Relaxed structures: HfPtS2Se2

In HfPtS2Se2, every Hf atom was replaced by Ti, Zr or Nb. Each began in the structure of HfPtS2Se2, and the atoms and the lattice relaxed within its symmetry.

HfPtS2Se2 (P-3m1), relaxed in r2SCAN+D3(BJ) (our DFT code):
{"group": "P-3m1", "cell": {"a": 3.663, "c": 11.516}, "sites": [["Hf", "1a", 0, 0, 0], ["Pt", "1b", 0, 0, 0.5], ["S", "2d", "1/3", "2/3", 0.1235], ["Se", "2d", "1/3", "2/3", 0.6157]]}

HfPtS2Se2 (P-3m1), relaxed in rVV10 (our DFT code):
{"group": "P-3m1", "cell": {"a": 3.724, "c": 11.463}, "sites": [["Hf", "1a", 0, 0, 0], ["Pt", "1b", 0, 0, 0.5], ["S", "2d", "1/3", "2/3", 0.125], ["Se", "2d", "1/3", "2/3", 0.6193]]}

HfPtS2Se2 (P-3m1), relaxed in LDA (VASP):
{"group": "P-3m1", "cell": {"a": 3.628, "c": 10.989}, "sites": [["Hf", "1a", 0, 0, 0], ["Pt", "1b", 0, 0, 0.5], ["S", "2d", "1/3", "2/3", 0.1291], ["Se", "2d", "1/3", "2/3", 0.6206]]}

HfPtS2Se2 (P-3m1), relaxed in BEEF-vdW (VASP):
{"group": "P-3m1", "cell": {"a": 3.705, "c": 12.564}, "sites": [["Hf", "1a", 0, 0, 0], ["Pt", "1b", 0, 0, 0.5], ["S", "2d", "1/3", "2/3", 0.113], ["Se", "2d", "1/3", "2/3", 0.6082]]}

HfPtS2Se2 (P-3m1), relaxed in HSE06+D3(BJ) (our DFT code):
{"group": "P-3m1", "cell": {"a": 3.631, "c": 10.991}, "sites": [["Hf", "1a", 0, 0, 0], ["Pt", "1b", 0, 0, 0.5], ["S", "2d", "1/3", "2/3", 0.13], ["Se", "2d", "1/3", "2/3", 0.6198]]}

HfPtS2Se2 (P-3m1), relaxed in optB88-vdW (CP2K):
{"group": "P-3m1", "cell": {"a": 3.696, "c": 11.57}, "sites": [["Hf", "1a", 0, 0, 0], ["Pt", "1b", 0, 0, 0.5], ["S", "2d", "1/3", "2/3", 0.123], ["Se", "2d", "1/3", "2/3", 0.6188]]}

TiPtS2Se2 (P-3m1), relaxed in r2SCAN+D3(BJ) (our DFT code):
{"group": "P-3m1", "cell": {"a": 3.569, "c": 11.205}, "sites": [["Pt", "1b", 0, 0, 0.5], ["S", "2d", "1/3", "2/3", 0.1196], ["Se", "2d", "1/3", "2/3", 0.6236], ["Ti", "1a", 0, 0, 0]]}

TiPtS2Se2 (P-3m1), relaxed in HSE06+D3(BJ) (our DFT code):
{"group": "P-3m1", "cell": {"a": 3.527, "c": 10.782}, "sites": [["Pt", "1b", 0, 0, 0.5], ["S", "2d", "1/3", "2/3", 0.1238], ["Se", "2d", "1/3", "2/3", 0.6277], ["Ti", "1a", 0, 0, 0]]}

ZrPtS2Se2 (P-3m1), relaxed in HSE06+D3(BJ) (our DFT code):
{"group": "P-3m1", "cell": {"a": 3.643, "c": 10.889}, "sites": [["Pt", "1b", 0, 0, 0.5], ["S", "2d", "1/3", "2/3", 0.132], ["Se", "2d", "1/3", "2/3", 0.6203], ["Zr", "1a", 0, 0, 0]]}

NbPtS2Se2 (P-3m1), relaxed in rVV10 (our DFT code):
{"group": "P-3m1", "cell": {"a": 3.606, "c": 11.476}, "sites": [["Nb", "1a", 0, 0, 0], ["Pt", "1b", 0, 0, 0.5], ["S", "2d", "1/3", "2/3", 0.1278], ["Se", "2d", "1/3", "2/3", 0.6251]]}

NbPtS2Se2 (P-3m1), relaxed in LDA (VASP):
{"group": "P-3m1", "cell": {"a": 3.516, "c": 10.839}, "sites": [["Nb", "1a", 0, 0, 0], ["Pt", "1b", 0, 0, 0.5], ["S", "2d", "1/3", "2/3", 0.1352], ["Se", "2d", "1/3", "2/3", 0.6289]]}

NbPtS2Se2 (P-3m1), relaxed in BEEF-vdW (VASP) (doubtful: it relaxed to a cell whose proportions differ from the given one's by over 8%):
{"group": "P-3m1", "cell": {"a": 3.577, "c": 12.58}, "sites": [["Nb", "1a", 0, 0, 0], ["Pt", "1b", 0, 0, 0.5], ["S", "2d", "1/3", "2/3", 0.116], ["Se", "2d", "1/3", "2/3", 0.614]]}

NbPtS2Se2 (P-3m1), relaxed in HSE06+D3(BJ) (our DFT code):
{"group": "P-3m1", "cell": {"a": 3.489, "c": 10.962}, "sites": [["Nb", "1a", 0, 0, 0], ["Pt", "1b", 0, 0, 0.5], ["S", "2d", "1/3", "2/3", 0.1331], ["Se", "2d", "1/3", "2/3", 0.6278]]}

NbPtS2Se2 (P-3m1), relaxed in optB88-vdW (CP2K):
{"group": "P-3m1", "cell": {"a": 3.585, "c": 11.618}, "sites": [["Nb", "1a", 0, 0, 0], ["Pt", "1b", 0, 0, 0.5], ["S", "2d", "1/3", "2/3", 0.1266], ["Se", "2d", "1/3", "2/3", 0.6238]]}

TiPtS2Se2 (P-3m1), held on the lattice of HfPtS2Se2, relaxed in r2SCAN+D3(BJ) (our DFT code):
{"group": "P-3m1", "cell": {"a": 3.663, "c": 11.518}, "sites": [["Pt", "1b", 0, 0, 0.5], ["S", "2d", "1/3", "2/3", 0.1131], ["Se", "2d", "1/3", "2/3", 0.6162], ["Ti", "1a", 0, 0, 0]]}

TiPtS2Se2 (P-3m1), held on the lattice of HfPtS2Se2, relaxed in rVV10 (our DFT code):
{"group": "P-3m1", "cell": {"a": 3.724, "c": 11.46}, "sites": [["Pt", "1b", 0, 0, 0.5], ["S", "2d", "1/3", "2/3", 0.1147], ["Se", "2d", "1/3", "2/3", 0.6202], ["Ti", "1a", 0, 0, 0]]}

TiPtS2Se2 (P-3m1), held on the lattice of HfPtS2Se2, relaxed in HSE06+D3(BJ) (our DFT code):
{"group": "P-3m1", "cell": {"a": 3.631, "c": 10.991}, "sites": [["Pt", "1b", 0, 0, 0.5], ["S", "2d", "1/3", "2/3", 0.118], ["Se", "2d", "1/3", "2/3", 0.6207], ["Ti", "1a", 0, 0, 0]]}
